Relaxed structures: CoNiSi2Ge2

In CoNiSi2Ge2, every Ni atom was replaced by Ru, Pd or Pt. Each began in the structure of CoNiSi2Ge2, and the atoms and the lattice relaxed within its symmetry.

CoRuSi2Ge2 (R-3m), held on the lattice of CoNiSi2Ge2, relaxed in PBEsol (VASP):
{"group": "R-3m", "cell": {"a": 3.864, "c": 19.095}, "sites": [["Co", "3b", 0, 0, 0.5], ["Ge", "6c", 0, 0, 0.3832], ["Ru", "3a", 0, 0, 0], ["Si", "6c", 0, 0, 0.131]]}
